Computed properties of Yb2Cu4Ga3Ge (Amm2)

This crystal was derived from YbCu2Si2 (I4/mmm) by replacing Si by Ga, then replacing 25% of the Ga by Ge in an ordered pattern.

Method
We optimised the atoms and lattice with plane-wave r2SCAN in our DFT code, keeping the symmetry. We then ran the hybrid HSE06 (our DFT code) on the result. For comparison we relaxed it with PBEsol (our DFT code).

Computing times, on virtual CPUs of a shared AMD EPYC server
Method | k-points | One run
r2SCAN (our DFT code) | 7×6×7 | 4 min on 2 CPUs
r2SCAN (VASP) | 7×6×7 | not given
PBEsol (our DFT code) | 7×6×7 | 3.8 min on 1 CPU
rMS-RPBEl (VASP) | 7×6×7 | not given
HSE06 (our DFT code) | 7×6×7 | 4.3 min on 12 CPUs
One run is the wall time to compute the 10-atom cell from scratch, at fixed geometry with those k-points, plus any analysis of its bands, orbitals and charges, which differs between methods.

HSE06 tends to make a metal's bands too wide and its moments too large, so a GGA is often nearer to measurement. The density of states is a broadened average over interpolated bands, and can be 20% or more from the value at the Fermi level itself. A review of the runs doubts the density of states from r2SCAN (our DFT code) and PBEsol (our DFT code), as the average over energy may be far from the value at the Fermi level itself, and can even change the other way.

Structure
The crystal is orthorhombic (Amm2). Its primitive cell in JSON:
{"lattice_angstrom": [[4.2454, 4.2454, 0.0], [-4.05, 4.05, 0.0], [-2.1227, -2.1227, 4.9198]], "species": ["Ge", "Ga", "Ga", "Ga", "Cu", "Cu", "Cu", "Cu", "Yb", "Yb"], "fractional": [[0.8956, 0.5, 0.7913], [0.3515, 0.0, 0.7031], [0.6042, 0.0, 0.2085], [0.1478, 0.5, 0.2955], [0.5318, 0.25, 0.5008], [0.969, 0.75, 0.5008], [0.969, 0.25, 0.5008], [0.5318, 0.75, 0.5008], [0.0126, 0.0, 0.0251], [0.4867, 0.5, 0.9735]]}

Properties
Formation energy (eV/atom): r2SCAN gives −0.420, PBEsol gives −0.394
Volume per atom (Å³): r2SCAN gives 16.92, PBEsol gives 16.58
Density of states within 0.4 eV of E_F (states/eV per atom): r2SCAN gives 2.64, HSE06 gives 0.39, PBEsol gives 2.66

It has no band gap in r2SCAN. It has none in HSE06 either. In VASP, r2SCAN gives a density of states within 0.4 eV of E_F of 0.40 states/eV per atom.

Stability
At 0 K, the machine-learned potential PET-OMat-S finds no imaginary vibration in a supercell of 80 atoms.